NaH3SeO5 (Cc)

NaH3SeO5 was built from NaH3SO5 (Cc) by replacing S by Se.

The geometry is from r2SCAN (our DFT code, 500 eV cutoff) under symmetry constraints. Single-point runs followed with LDA (GPAW). Values from PBEsol (our DFT code) and the machine-learned potential MACE-MPA-0 follow a separate relaxation.

Computing times, on virtual CPUs of a shared Intel Xeon (Granite Rapids) server
Method | k-points | One run
r2SCAN (our DFT code) | 4×4×3 | 2.5 min on 1 CPU
PBEsol (our DFT code) | 4×4×3 | 1.9 min on 1 CPU
LDA (GPAW) | 4×4×3 | not given
r2SCAN+D4 (our DFT code) | 4×4×3 | 60 s on 1 CPU
MACE-MPA-0 | n/a | under 1 s on 1 CPU
One run is the wall time to compute the 20-atom cell from scratch, at fixed geometry with those k-points, plus any analysis of its bands, orbitals and charges, which differs between methods.

data_NaH3SeO5
_symmetry_space_group_name_H-M 'Cc'
_symmetry_Int_Tables_number 9
_cell_length_a 8.01
_cell_length_b 7.931
_cell_length_c 8.136
_cell_angle_alpha 90
_cell_angle_beta 116.9
_cell_angle_gamma 90
loop_
_atom_site_label
_atom_site_fract_x
_atom_site_fract_y
_atom_site_fract_z
H1 0.1708 0.3051 0.2835
H2 0.4643 0.25 0.697
H3 0.1467 0.0484 0.5011
O1 0.3498 0.5361 0.1466
O2 0.0918 0.1869 0.6159
O3 0.1902 0.028 0.9289
O4 0.4152 0.2349 0.3221
O5 0.0445 0.349 0.2419
Na1 0.0188 0.4744 0.4926
Se1 0.4977 0.384 0.2434

Na has 6 O at 2.36 to 2.45 Å; Se has 4 O at 1.62 to 1.74 Å.

At 0 K, PBEsol finds no imaginary vibration at the zone centre.

Property | r2SCAN | PBEsol | MACE-MPA-0 | LDA
Band gap (eV) | 4.58 | 3.81 | n/a | 3.79
Formation energy (eV/atom) | −1.115 | −1.123 | −1.226 | n/a
Volume per atom (Å³) | 11.52 | 11.65 | 12.50 | n/a
Mean static permittivity | n/a | 5.7 | n/a | n/a
Bulk modulus (GPa) | 27 | 25 | 23 | n/a
Harmonic-mean electron mass (m_e) | 0.636 | 0.661 | n/a | 0.618

In r2SCAN the valence edge is mainly O p.